Tetragonal Ba3Sc2O5F2 from first principles

This crystal was built from Ba3In2O5F2 (I4/mmm) by replacing In by Sc.

Method
Quantum ESPRESSO relaxed the cell in PBEsol, with GBRV 1.5 ultrasoft PBEsol pseudopotentials, cutoffs of 50 Ry for the orbitals and 400 Ry for the density, and Gaussian smearing of 0.02 eV. That geometry also served for the hybrid PBE0 (VASP). A copy was also relaxed with the machine-learned potential SevenNet-0 and LAK (VASP).

Computing times, on virtual CPUs of a shared server
Method | k-points | One run
PBEsol (Quantum ESPRESSO) | 6×6×6 | 2.2 min on 6 CPUs
LAK (VASP) | 6×6×6 | not given
PBE0 (VASP) | 3×3×3 | not given
SevenNet-0 | n/a | under 1 s on 1 CPU
One run is the wall time to compute the 12-atom cell from scratch, at fixed geometry with those k-points, plus any analysis of its bands, orbitals and charges, which differs between methods.

The PBE0 k-mesh misses a band edge, which was reached by a step of 0.25 eV along the PBEsol bands.

Properties
Band gap (eV): PBEsol gives 3.98, PBE0 gives 6.31, LAK gives 4.19
Formation energy (eV/atom): PBEsol gives −3.441, SevenNet-0 gives −3.380, LAK gives −3.715
Volume per atom (Å³): PBEsol gives 15.67, SevenNet-0 gives 16.56, LAK gives 16.33
Harmonic-mean electron mass (m_e): PBEsol gives 0.727
Harmonic-mean hole mass (m_e): PBEsol gives 1.84

In PBEsol the gap is indirect; the valence edge is mainly O p; the conduction edge is mainly Sc d.

Stability
At 0 K, SevenNet-0 finds it unstable against strain.

Structure
{"space_group": "I4/mmm (No. 139)", "abc_angstrom": [4.133, 4.133, 22.02], "angles": [90, 90, 90], "sites": [["O", "8g", 0, 0.5, 0.1013], ["O", "2a", 0, 0, 0], ["F", "4e", 0, 0, 0.2005], ["Sc", "4e", 0, 0, 0.0904], ["Ba", "2b", 0, 0, 0.5], ["Ba", "4e", 0, 0, 0.3245]]}

Sc has 1 F at 2.42 and 5 O at 1.99 to 2.08 Å.